Relaxed structures: SrWO4

In SrWO4, a fraction x of the Sr atoms was replaced by Ca. Every composition used one cell of 12 atoms with 2 of these sites, and the atoms and the lattice relaxed.

SrWO4 (I41/a), relaxed in SCAN+rVV10 (VASP):
{"group": "I4_1/a", "origin": 2, "cell": {"a": 5.409, "c": 11.853}, "sites": [["O", "16f", 0.1441, 0.4851, 0.2085], ["Sr", "4b", 0, 0.25, 0.625], ["W", "4a", 0, 0.25, 0.125]]}

SrWO4 (I41/a), relaxed in r2SCAN+D3(BJ) (our DFT code):
{"group": "I4_1/a", "origin": 2, "cell": {"a": 5.411, "c": 11.863}, "sites": [["O", "16f", 0.1429, 0.485, 0.2081], ["Sr", "4b", 0, 0.25, 0.625], ["W", "4a", 0, 0.25, 0.125]]}

SrCaW2O8 (I-4), relaxed in r2SCAN (our DFT code):
{"group": "I-4", "cell": {"a": 5.342, "c": 11.635}, "sites": [["Ca", "2c", 0, 0.5, 0.25], ["O", "8g", 0.1401, 0.2398, 0.4142], ["O", "8g", 0.1537, 0.736, 0.8327], ["Sr", "2a", 0, 0, 0], ["W", "2b", 0, 0, 0.5], ["W", "2d", 0, 0.5, 0.75]]}

SrCaW2O8 (I-4), relaxed in PBEsol (our DFT code):
{"group": "I-4", "cell": {"a": 5.319, "c": 11.542}, "sites": [["Ca", "2c", 0, 0.5, 0.25], ["O", "8g", 0.1426, 0.2404, 0.4133], ["O", "8g", 0.1561, 0.7363, 0.8337], ["Sr", "2a", 0, 0, 0], ["W", "2b", 0, 0, 0.5], ["W", "2d", 0, 0.5, 0.75]]}

SrCaW2O8 (I-4), relaxed in SCAN+rVV10 (VASP):
{"group": "I-4", "cell": {"a": 5.324, "c": 11.555}, "sites": [["Ca", "2c", 0, 0.5, 0.25], ["O", "8g", 0.1429, 0.24, 0.4133], ["O", "8g", 0.1566, 0.736, 0.8336], ["Sr", "2a", 0, 0, 0], ["W", "2b", 0, 0, 0.5], ["W", "2d", 0, 0.5, 0.75]]}

SrCaW2O8 (I-4), relaxed in r2SCAN+D3(BJ) (our DFT code):
{"group": "I-4", "cell": {"a": 5.322, "c": 11.566}, "sites": [["Ca", "2c", 0, 0.5, 0.25], ["O", "8g", 0.1418, 0.2399, 0.4137], ["O", "8g", 0.1555, 0.7359, 0.8331], ["Sr", "2a", 0, 0, 0], ["W", "2b", 0, 0, 0.5], ["W", "2d", 0, 0.5, 0.75]]}

CaWO4 (I41/a), relaxed in SCAN+rVV10 (VASP):
{"group": "I4_1/a", "origin": 2, "cell": {"a": 5.231, "c": 11.292}, "sites": [["Ca", "4b", 0, 0.25, 0.625], ["O", "16f", 0.1555, 0.4914, 0.2118], ["W", "4a", 0, 0.25, 0.125]]}
